Relaxed structures: Sc2Bi2Se3

In Sc2Bi2Se3, every Se atom was replaced by S or Te. Each began in the structure of Sc2Bi2Se3, and the atoms and the lattice relaxed within its symmetry.

Sc2Bi2S3 (R-3m), held on the lattice of Sc2Bi2Se3, relaxed in PBE+D3(BJ) (VASP):
{"group": "R-3m", "cell": {"a": 3.69, "c": 46.374}, "sites": [["Bi", "6c", 0, 0, 0.2907], ["S", "3a", 0, 0, 0], ["S", "6c", 0, 0, 0.4411], ["Sc", "6c", 0, 0, 0.1347]]}
